Relaxed structures: VTaCN

In VTaCN, every V atom was replaced by Ti, Nb or Mo. Each began in the structure of VTaCN, and the atoms and the lattice relaxed within its symmetry.

VTaCN (P31m), relaxed in r2SCAN (our DFT code):
{"group": "P31m", "cell": {"a": 5.103, "c": 5.673}, "sites": [["C", "3c", 0, 0.3846, 0.5161], ["N", "3c", 0, 0.3934, 0.9897], ["Ta", "1a", 0, 0, 0.9966], ["Ta", "2b", "1/3", "2/3", 0.253], ["V", "1a", 0, 0, 0.4931], ["V", "2b", "1/3", "2/3", 0.7436]]}

VTaCN (P31m), relaxed in PBEsol (our DFT code):
{"group": "P31m", "cell": {"a": 5.073, "c": 5.64}, "sites": [["C", "3c", 0, 0.3862, 0.5166], ["N", "3c", 0, 0.3956, 0.9887], ["Ta", "1a", 0, 0, 0.9941], ["Ta", "2b", "1/3", "2/3", 0.2529], ["V", "1a", 0, 0, 0.4933], ["V", "2b", "1/3", "2/3", 0.7454]]}

VTaCN (P31m), relaxed in LAK (VASP):
{"group": "P31m", "cell": {"a": 5.151, "c": 5.733}, "sites": [["C", "3c", 0, 0.385, 0.5157], ["N", "3c", 0, 0.3918, 0.9904], ["Ta", "1a", 0, 0, 0.9995], ["Ta", "2b", "1/3", "2/3", 0.2539], ["V", "1a", 0, 0, 0.4905], ["V", "2b", "1/3", "2/3", 0.7421]]}

TiTaCN (P31m), relaxed in PBEsol (our DFT code):
{"group": "P31m", "cell": {"a": 5.123, "c": 5.876}, "sites": [["C", "3c", 0, 0.4399, 0.5067], ["N", "3c", 0, 0.3921, 0.9965], ["Ta", "1a", 0, 0, 0.0073], ["Ta", "2b", "1/3", "2/3", 0.2491], ["Ti", "1a", 0, 0, 0.4905], ["Ti", "2b", "1/3", "2/3", 0.7474]]}

TiTaCN (P31m), relaxed in LAK (VASP):
{"group": "P31m", "cell": {"a": 5.248, "c": 5.911}, "sites": [["C", "3c", 0, 0.4157, 0.5074], ["N", "3c", 0, 0.3852, 0.9964], ["Ta", "1a", 0, 0, 0.0192], ["Ta", "2b", "1/3", "2/3", 0.2531], ["Ti", "1a", 0, 0, 0.4783], ["Ti", "2b", "1/3", "2/3", 0.7424]]}

NbTaCN (P31m), relaxed in r2SCAN (our DFT code):
{"group": "P31m", "cell": {"a": 5.264, "c": 5.906}, "sites": [["C", "3c", 0, 0.4, 0.4987], ["N", "3c", 0, 0.3857, 0.002], ["Nb", "1a", 0, 0, 0.499], ["Nb", "2b", "1/3", "2/3", 0.7454], ["Ta", "1a", 0, 0, 0.0014], ["Ta", "2b", "1/3", "2/3", 0.2534]]}

NbTaCN (P31m), relaxed in PBEsol (our DFT code):
{"group": "P31m", "cell": {"a": 5.23, "c": 5.876}, "sites": [["C", "3c", 0, 0.4016, 0.4993], ["N", "3c", 0, 0.3877, 0.0013], ["Nb", "1a", 0, 0, 0.4991], ["Nb", "2b", "1/3", "2/3", 0.7464], ["Ta", "1a", 0, 0, 0.0011], ["Ta", "2b", "1/3", "2/3", 0.2525]]}

NbTaCN (P31m), relaxed in LAK (VASP):
{"group": "P31m", "cell": {"a": 5.328, "c": 5.989}, "sites": [["C", "3c", 0, 0.4004, 0.496], ["N", "3c", 0, 0.3826, 0.0047], ["Nb", "1a", 0, 0, 0.4993], ["Nb", "2b", "1/3", "2/3", 0.7436], ["Ta", "1a", 0, 0, 0.0023], ["Ta", "2b", "1/3", "2/3", 0.2547]]}

MoTaCN (P31m), relaxed in PBEsol (our DFT code):
{"group": "P31m", "cell": {"a": 5.179, "c": 5.72}, "sites": [["C", "3c", 0, 0.389, 0.5055], ["Mo", "1a", 0, 0, 0.4999], ["Mo", "2b", "1/3", "2/3", 0.7447], ["N", "3c", 0, 0.3898, 0.9963], ["Ta", "1a", 0, 0, 0.9998], ["Ta", "2b", "1/3", "2/3", 0.2528]]}

MoTaCN (P31m), relaxed in LAK (VASP):
{"group": "P31m", "cell": {"a": 5.256, "c": 5.812}, "sites": [["C", "3c", 0, 0.3881, 0.5034], ["Mo", "1a", 0, 0, 0.496], ["Mo", "2b", "1/3", "2/3", 0.7417], ["N", "3c", 0, 0.3866, 0.9978], ["Ta", "1a", 0, 0, 0.0071], ["Ta", "2b", "1/3", "2/3", 0.2548]]}

TiTaCN (P31m), held on the lattice of VTaCN, relaxed in r2SCAN (our DFT code):
{"group": "P31m", "cell": {"a": 5.103, "c": 5.673}, "sites": [["C", "3c", 0, 0.4187, 0.5085], ["N", "3c", 0, 0.3906, 0.9946], ["Ta", "1a", 0, 0, 0.0122], ["Ta", "2b", "1/3", "2/3", 0.251], ["Ti", "1a", 0, 0, 0.4846], ["Ti", "2b", "1/3", "2/3", 0.746]]}

TiTaCN (P31m), held on the lattice of VTaCN, relaxed in PBEsol (our DFT code):
{"group": "P31m", "cell": {"a": 5.073, "c": 5.64}, "sites": [["C", "3c", 0, 0.4264, 0.5082], ["N", "3c", 0, 0.3925, 0.9944], ["Ta", "1a", 0, 0, 0.0068], ["Ta", "2b", "1/3", "2/3", 0.2498], ["Ti", "1a", 0, 0, 0.4891], ["Ti", "2b", "1/3", "2/3", 0.7483]]}

TiTaCN (P31m), held on the lattice of VTaCN, relaxed in LAK (VASP):
{"group": "P31m", "cell": {"a": 5.151, "c": 5.731}, "sites": [["C", "3c", 0, 0.4168, 0.5081], ["N", "3c", 0, 0.3892, 0.9946], ["Ta", "1a", 0, 0, 0.0145], ["Ta", "2b", "1/3", "2/3", 0.2521], ["Ti", "1a", 0, 0, 0.4842], ["Ti", "2b", "1/3", "2/3", 0.7446]]}
